Relaxed structures: BaAg2

In BaAg2, every Ba atom was replaced by Ca or Sr. Each began in the structure of BaAg2, and the atoms and the lattice relaxed within its symmetry.

BaAg2 (P6/mmm), relaxed in r2SCAN (VASP):
{"group": "P6/mmm", "cell": {"a": 4.868, "c": 4.336}, "sites": [["Ag", "2d", "1/3", "2/3", 0.5], ["Ba", "1a", 0, 0, 0]]}

BaAg2 (P6/mmm), relaxed in PBEsol (GPAW):
{"group": "P6/mmm", "cell": {"a": 4.808, "c": 4.251}, "sites": [["Ag", "2d", "1/3", "2/3", 0.5], ["Ba", "1a", 0, 0, 0]]}

BaAg2 (P6/mmm), relaxed in PBEsol+D3(BJ) (VASP):
{"group": "P6/mmm", "cell": {"a": 4.768, "c": 3.996}, "sites": [["Ag", "2d", "1/3", "2/3", 0.5], ["Ba", "1a", 0, 0, 0]]}

BaAg2 (P6/mmm), relaxed in mBEEF (VASP):
{"group": "P6/mmm", "cell": {"a": 4.904, "c": 4.402}, "sites": [["Ag", "2d", "1/3", "2/3", 0.5], ["Ba", "1a", 0, 0, 0]]}

BaAg2 (P6/mmm), relaxed in MS2 (GPAW):
{"group": "P6/mmm", "cell": {"a": 4.832, "c": 4.355}, "sites": [["Ag", "2d", "1/3", "2/3", 0.5], ["Ba", "1a", 0, 0, 0]]}

BaAg2 (P6/mmm), relaxed in HSE03 (VASP):
{"group": "P6/mmm", "cell": {"a": 4.937, "c": 4.352}, "sites": [["Ag", "2d", "1/3", "2/3", 0.5], ["Ba", "1a", 0, 0, 0]]}

CaAg2 (P6/mmm), unstable to distortion according to a learned potential, relaxed in PBEsol (GPAW):
{"group": "P6/mmm", "cell": {"a": 4.673, "c": 3.576}, "sites": [["Ag", "2d", "1/3", "2/3", 0.5], ["Ca", "1a", 0, 0, 0]]}

CaAg2 (P6/mmm), unstable to distortion according to a learned potential, relaxed in PBEsol+D3(BJ) (VASP) (doubtful: it relaxed to a cell whose proportions differ from the given one's by over 8%):
{"group": "P6/mmm", "cell": {"a": 4.674, "c": 3.266}, "sites": [["Ag", "2d", "1/3", "2/3", 0.5], ["Ca", "1a", 0, 0, 0]]}

CaAg2 (P6/mmm), unstable to distortion according to a learned potential, relaxed in mBEEF (VASP):
{"group": "P6/mmm", "cell": {"a": 4.722, "c": 3.774}, "sites": [["Ag", "2d", "1/3", "2/3", 0.5], ["Ca", "1a", 0, 0, 0]]}

CaAg2 (P6/mmm), unstable to distortion according to a learned potential, relaxed in MS2 (GPAW):
{"group": "P6/mmm", "cell": {"a": 4.696, "c": 3.644}, "sites": [["Ag", "2d", "1/3", "2/3", 0.5], ["Ca", "1a", 0, 0, 0]]}

CaAg2 (P6/mmm), unstable to distortion according to a learned potential, relaxed in HSE06 (VASP):
{"group": "P6/mmm", "cell": {"a": 4.75, "c": 3.763}, "sites": [["Ag", "2d", "1/3", "2/3", 0.5], ["Ca", "1a", 0, 0, 0]]}

CaAg2 (P6/mmm), unstable to distortion according to a learned potential, relaxed in HSE03 (VASP):
{"group": "P6/mmm", "cell": {"a": 4.753, "c": 3.76}, "sites": [["Ag", "2d", "1/3", "2/3", 0.5], ["Ca", "1a", 0, 0, 0]]}

SrAg2 (P6/mmm), unstable to distortion according to a learned potential, relaxed in r2SCAN (VASP):
{"group": "P6/mmm", "cell": {"a": 4.763, "c": 4.07}, "sites": [["Ag", "2d", "1/3", "2/3", 0.5], ["Sr", "1a", 0, 0, 0]]}

SrAg2 (P6/mmm), unstable to distortion according to a learned potential, relaxed in PBEsol (GPAW):
{"group": "P6/mmm", "cell": {"a": 4.717, "c": 3.98}, "sites": [["Ag", "2d", "1/3", "2/3", 0.5], ["Sr", "1a", 0, 0, 0]]}

SrAg2 (P6/mmm), unstable to distortion according to a learned potential, relaxed in PBEsol+D3(BJ) (VASP):
{"group": "P6/mmm", "cell": {"a": 4.675, "c": 3.792}, "sites": [["Ag", "2d", "1/3", "2/3", 0.5], ["Sr", "1a", 0, 0, 0]]}

SrAg2 (P6/mmm), unstable to distortion according to a learned potential, relaxed in HSE06 (VASP):
{"group": "P6/mmm", "cell": {"a": 4.837, "c": 4.077}, "sites": [["Ag", "2d", "1/3", "2/3", 0.5], ["Sr", "1a", 0, 0, 0]]}

SrAg2 (P6/mmm), unstable to distortion according to a learned potential, relaxed in HSE03 (VASP):
{"group": "P6/mmm", "cell": {"a": 4.835, "c": 4.087}, "sites": [["Ag", "2d", "1/3", "2/3", 0.5], ["Sr", "1a", 0, 0, 0]]}
